V2CuPtPd12 (I4/mmm)

This crystal was modelled from VPtPd6 (P4/mmm) by replacing 50% of the Pt by Ni in an ordered pattern, then replacing Ni by Cu.

We optimised the atoms and lattice with plane-wave r2SCAN in our DFT code, keeping the symmetry. We then ran the hybrid HSE06 (our DFT code) on the result. For comparison we relaxed it with PBEsol (VASP) and the machine-learned potential PET-OMat-S.

Computing times, on virtual CPUs of a shared AMD EPYC server
Method | k-points | One run
r2SCAN (our DFT code) | 6×6×6 | 1.8 min on 1 CPU
r2SCAN (VASP) | 6×6×6 | not given
PBEsol (VASP) | 6×6×6 | not given
r2SCAN (our DFT code, second run) | 6×6×6 | 78 s on 1 CPU
HSE06 (our DFT code) | 6×6×6 | 49 s on 16 CPUs
HISS (our DFT code) | 6×6×6 | 67 s on 16 CPUs
PET-OMat-S | n/a | under 1 s on 1 CPU
PBEsol+DMFT (w2dynamics) | 6×6×6 | not given
One run is the wall time to compute the 16-atom cell from scratch, at fixed geometry with those k-points, plus any analysis of its bands, orbitals and charges, which differs between methods. DMFT's k-points and times are for primitive cells, which can have fewer atoms, and one run covers its bands and all the iterations of its loop.

HSE06 tends to make a metal's bands too wide and its moments too large, so a GGA is often nearer to measurement. The density of states is a broadened average over interpolated bands, and can be 20% or more from the value at the Fermi level itself.

Tetragonal, I4/mmm (No. 139), with a = 7.803 Å, c = 7.590 Å
V 4c (0, 1/2, 0)
Pd 8h (0.254, 0.254, 0), 16n (0, 0.256, 0.243)
Cu 2a (0, 0, 0)
Pt 2b (0, 0, 1/2)

Property | r2SCAN | HSE06 | PBEsol | PET-OMat-S
Formation energy (eV/atom) | −0.178 | n/a | −0.186 | −0.188
Volume per atom (Å³) | 14.44 | n/a | 14.12 | 14.79
Bulk modulus (GPa) | n/a | n/a | n/a | 177
Density of states within 0.4 eV of E_F (states/eV per atom) | 0.93 | 0.58 | 1.01 | n/a

It has no band gap in r2SCAN, and the states at the Fermi level are mainly Pd d and V d. It has none in HSE06 or HISS either. Dynamical mean-field theory (PBEsol+DMFT in w2dynamics; U = 5.1 eV and J = 0.7 eV on Pd d; U = 4.9 eV and J = 0.64 eV on V d) describes the paramagnet at 600 K. Such results depend on U and J. The paramagnet is a Fermi liquid. It has a mass enhancement of 1.4 and unscreened d moments of up to 0.8 μB.

At 0 K, PET-OMat-S finds no imaginary vibration at the zone centre.